Monoclinic BaSiAs2O8 from first principles

This crystal was modelled from BaSiP2O8 (C2/m) by replacing P by As.

How was it computed?
Structure relaxed by HSE06 in the program VASP. Also run on that structure: RPA@r2SCAN (VASP). Relaxed separately: r2SCAN (VASP).

Computing times, on virtual CPUs of a shared Intel Xeon server
Method | k-points | One run
HSE06 (VASP) | 4×4×2 | 6.2 min on 16 CPUs
r2SCAN (VASP) | 6×6×4 | 3.4 min on 2 CPUs
mBJ (VASP) | 6×6×4 | 8.8 min on 1 CPU
RPA@r2SCAN (VASP) | n/a | 64 min on 16 CPUs
HSE06+BSE (VASP) | 6×6×3 | 16 min on 16 CPUs
One run is the wall time to compute the 12-atom cell from scratch, at fixed geometry with those k-points, plus any analysis of its bands, orbitals and charges, which differs between methods. Semilocal runs correct the energies, forces and stresses of HSE06 (VASP) for a coarse k-mesh, and a single run's time leaves them out. The time of a method with +BSE in its name includes its semilocal bands and screening, but not the run whose gap it borrows. The RPA's time for a cell covers about twenty starts of its program, on the primitive cell and several k-meshes, which count as one run.

The RPA's numerical error is about 5 meV per atom in a crystal with a clear gap and 15 in one without, or at times three times that, so it doesn't resolve smaller differences. The HSE06 k-mesh is coarse, which can put its gap about 0.05 eV off.

What does the calculation predict?
Property | HSE06 | r2SCAN | RPA@r2SCAN
Band gap (eV) | 5.59 | 4.24 | n/a
Formation energy (eV/atom) | −2.075 | −2.181 | −2.246
Volume per atom (Å³) | 13.55 | 13.42 | n/a
Harmonic-mean electron mass (m_e) | n/a | 0.481 | n/a

In HSE06 the gap is indirect; the valence edge is mainly O p; the conduction edge is mainly O s, O p and As s. mBJ in the program VASP disagrees on the harmonic-mean electron mass, giving 0.615 m_e. Excitons were added by the Bethe-Salpeter equation (HSE06+BSE, in VASP), on r2SCAN bands moved rigidly to the gap of HSE06. In tests, such excitons' binding energies lay 10 to 90% above those of published calculations. The ions are held still. In a polar crystal their screening weakens the real binding, at times severalfold if it is well under 1 eV. The equation's k-mesh and limited bands can put its refractive index 5% off, or 10% near the absorption edge. HSE06's gap is often 1 to 3 eV too narrow in a wide-gap crystal, and about 1 eV in a thin film, which puts the excitons too low by as much, and an index up to 15% too high. In HSE06+BSE, the lowest direct exciton's binding energy is 1.12 eV, the lowest bright exciton's energy is 4.74 eV and the mean refractive index at 589 nm is 1.79. The binding energy counts from the smallest direct gap, and that exciton is dark or weak.

What is known of its stability?
At 0 K, the machine-learned potential SevenNet-0 finds no imaginary vibration in a supercell of 48 atoms.

Where are the atoms?
The crystal is monoclinic (C2/m). Its primitive cell in fractional coordinates:
a, b, c = 4.805, 4.805, 7.76 Å; α, β, γ = 93.51°, 93.51°, 65.49°
O 0.2151 0.2151 0.5285
O 0.7849 0.7849 0.4715
O 0.3155 0.3155 0.8919
O 0.6845 0.6845 0.1081
O 0.7729 0.2473 0.333
O 0.2271 0.7527 0.667
O 0.7527 0.2271 0.667
O 0.2473 0.7729 0.333
Si 0 0 0.5
As 0.3662 0.3662 0.6878
As 0.6338 0.6338 0.3122
Ba 0 0 0